Monoclinic Pb2ZrHfO6 from first principles

Pb2ZrHfO6 was modelled from Pb2ZrTiO6 (Cm; itself made from BaTiO3 by substitution) by replacing Ti by Hf.

The geometry is from PBE (VASP, 520 eV cutoff) under symmetry constraints. Single-point runs followed with the hybrid HSE06 (VASP). Values from the machine-learned potential SevenNet-l3i5 follow a separate relaxation.

Computing times, on virtual CPUs of a shared server
Method | k-points | One run
PBE (VASP) | 6×6×3 | 2.3 min on 1 CPU
mBJ (VASP) | 6×6×3 | 3 min on 2 CPUs
HSE06 (VASP) | 3×3×2 | 4.4 min on 2 CPUs
SevenNet-l3i5 | n/a | 1.2 s on 1 CPU
One run is the wall time to compute the 10-atom cell from scratch, at fixed geometry with those k-points, plus any analysis of its bands, orbitals and charges, which differs between methods.

Spin-orbit coupling is left out of the properties listed below, though the crystal holds Pb. A static permittivity above about 25 can be sensitive to the pseudopotential for Hf. Programs then differ by 10 to 40%, and two that agree can share an error.

The crystal is monoclinic (Cm). Its primitive cell in fractional coordinates:
a, b, c = 4.2, 4.2, 8.407 Å; α, β, γ = 90.68°, 90.68°, 89.33°
O 0.0138 0.5377 0.2316
O 0.5377 0.0138 0.2316
O 0.5354 0.5354 0.4951
O 0.0139 0.5338 0.7325
O 0.5338 0.0139 0.7325
O 0.5359 0.5359 0.9911
Hf 0.4983 0.4983 0.7507
Zr 0.4969 0.4969 0.2519
Pb 0.9447 0.9447 0.0254
Pb 0.9474 0.9474 0.5288

Property | Method and value
Band gap (eV) | PBE gives 3.06, HSE06 gives 4.13
Formation energy (eV/atom) | PBE gives −2.547, SevenNet-l3i5 gives −2.503
Volume per atom (Å³) | PBE gives 14.83, SevenNet-l3i5 gives 14.96
Mean static permittivity | PBE gives 50.8
Bulk modulus (GPa) | PBE gives 124, SevenNet-l3i5 gives 119
Long-wavelength refractive index | PBE gives 2.41

In PBE the valence edge is mainly O p and Pb s; the conduction edge is mainly Pb p.

At 0 K, PBE finds no imaginary vibration at the zone centre, though SevenNet-l3i5 finds it unstable, with imaginary vibration in a supercell of 40 atoms (down to 72i cm⁻¹).